Relaxed structures: WCrSe4

Shear strain was applied to WCrSe4 between [1-100] and [0001]. The strain is the decrease of the right angle between them, in hundredths of a radian. Only the atoms relaxed in the strained cells.

WCrSe4 (P-6m2), +1.5% shear strain between [1-100] and [0001], relaxed in rev-vdW-DF2 (VASP):
{"group": "Cm", "cell": {"a": 5.637, "b": 3.254, "c": 12.922, "beta": 90.86}, "sites": [["Cr", "2a", 0.1659, 0.5, 0], ["Se", "2a", 0.1631, 0.5, 0.368], ["Se", "2a", 0.1717, 0.5, 0.632], ["Se", "2a", 0.3288, 0, 0.8796], ["Se", "2a", 0.3365, 0, 0.1204], ["W", "2a", 0.334, 0, 0.5]]}

WCrSe4 (P-6m2), +3% shear strain between [1-100] and [0001], relaxed in rev-vdW-DF2 (VASP):
{"group": "Cm", "cell": {"a": 5.637, "b": 3.254, "c": 12.923, "beta": 91.72}, "sites": [["Cr", "2a", 0.1637, 0.5, 0.0001], ["Se", "2a", 0.161, 0.5, 0.3679], ["Se", "2a", 0.1783, 0.5, 0.632], ["Se", "2a", 0.3226, 0, 0.8797], ["Se", "2a", 0.3381, 0, 0.1205], ["W", "2a", 0.3363, 0, 0.4999]]}

WCrSe4 (P-6m2), +4.5% shear strain between [1-100] and [0001], relaxed in rev-vdW-DF2 (VASP):
{"group": "Cm", "cell": {"a": 5.638, "b": 3.254, "c": 12.925, "beta": 92.58}, "sites": [["Cr", "2a", 0.1603, 0.5, 0.0003], ["Se", "2a", 0.16, 0.5, 0.3677], ["Se", "2a", 0.1862, 0.5, 0.6318], ["Se", "2a", 0.3153, 0, 0.8798], ["Se", "2a", 0.3386, 0, 0.1207], ["W", "2a", 0.3397, 0, 0.4997]]}
